Relaxed structures: Ca4ZnO5

Films of Ca4ZnO5 with (110) faces were cut to different thicknesses. Each has the bulk's composition, and bare surfaces. Indices refer to the conventional cell of the ordered crystal (I4/m). On the cubic axes of the simpler crystal in which Ca and Zn aren't told apart, (110) is of the type {210}. The in-plane lattice was held at the bulk's, and all atoms relaxed.

The (110) surface of Ca4ZnO5 (I4/m), 5.3 Å film, relaxed in PBE (Quantum ESPRESSO):
10
Lattice="4.7767 0 0 -2.3883 5.2767 0 0 0 17.1981" pbc="T T F"
Ca 2.388 4.253 6.63
O 0 4.339 6.793
O 2.388 2.277 7.505
Ca 0 2.202 7.586
O 0 0 8.599
Zn 2.388 0 8.599
Ca 2.388 3.075 9.612
O 0 3 9.694
O 2.388 0.938 10.405
Ca 0 1.024 10.568

The (110) surface of Ca4ZnO5 (I4/m), 10.6 Å film, relaxed in PBE (Quantum ESPRESSO):
20
Lattice="4.7767 0 0 -2.3883 5.2767 0 0 0 22.4843" pbc="T T F"
Ca 2.388 4.23 6.611
O 0 4.339 6.696
O 2.388 2.225 7.583
Ca 0 2.276 7.676
Zn 2.388 0.255 8.365
O 0 0.088 8.504
O 0 3.149 9.724
Ca 2.388 3.24 9.701
O 2.388 1.035 10.581
Ca 0 1.032 10.703
Ca 0 4.245 11.781
O 2.388 4.242 11.903
Ca 2.388 2.037 12.784
O 0 2.128 12.76
O 0 5.189 13.981
Zn 2.388 5.022 14.119
Ca 0 3.001 14.808
O 2.388 3.052 14.901
O 0 0.938 15.789
Ca 2.388 1.047 15.874

The (110) surface of Ca4ZnO5 (I4/m), 15.9 Å film, relaxed in PBE (Quantum ESPRESSO):
30
Lattice="4.7767 0 0 -2.3883 5.2767 0 0 0 27.7705" pbc="T T F"
Ca 2.388 4.235 6.61
O 0 4.343 6.702
O 2.388 2.228 7.573
Ca 0 2.279 7.676
Zn 2.388 0.266 8.364
O 0 0.091 8.501
O 0 3.13 9.739
Ca 2.388 3.228 9.7
O 2.388 1.028 10.579
Ca 0 1.029 10.696
O 2.388 4.237 11.848
Ca 0 4.255 11.773
O 0 2.01 12.869
Ca 2.388 2.091 12.862
Zn 0 0 13.885
O 2.388 0 13.885
Ca 0 3.186 14.909
O 2.388 3.267 14.901
O 0 1.039 15.922
Ca 2.388 1.022 15.997
Ca 2.388 4.248 17.075
O 0 4.249 17.192
O 2.388 2.147 18.032
Ca 0 2.049 18.07
O 2.388 5.186 19.269
Zn 0 5.011 19.407
Ca 2.388 2.997 20.094
O 0 3.049 20.197
O 2.388 0.934 21.069
Ca 0 1.042 21.16

The (110) surface of Ca4ZnO5 (I4/m), 21.1 Å film, relaxed in PBE (Quantum ESPRESSO):
40
Lattice="4.7767 0 0 -2.3883 5.2767 0 0 0 33.0567" pbc="T T F"
Ca 2.388 4.232 6.612
O 0 4.341 6.703
O 2.388 2.226 7.576
Ca 0 2.278 7.678
Zn 2.388 0.263 8.364
O 0 0.089 8.502
O 0 3.13 9.74
Ca 2.388 3.227 9.702
O 2.388 1.028 10.58
Ca 0 1.028 10.697
Ca 0 4.255 11.777
O 2.388 4.238 11.855
O 0 2.008 12.867
Ca 2.388 2.093 12.862
Zn 0 0.012 13.889
O 2.388 0 13.884
Ca 0 3.183 14.915
O 2.388 3.245 14.917
O 0 1.035 15.928
Ca 2.388 1.028 15.987
O 0 4.242 17.129
Ca 2.388 4.249 17.07
O 2.388 2.031 18.14
Ca 0 2.094 18.142
O 0 0 19.172
Zn 0 5.264 19.168
Ca 2.388 3.184 20.194
O 0 3.269 20.19
O 2.388 1.039 21.202
Ca 0 1.022 21.28
Ca 0 4.249 22.36
O 2.388 4.249 22.476
O 0 2.147 23.317
Ca 2.388 2.049 23.354
O 0 5.188 24.554
Zn 2.388 5.014 24.693
Ca 0 2.999 25.379
O 2.388 3.051 25.481
O 0 0.936 26.354
Ca 2.388 1.044 26.445
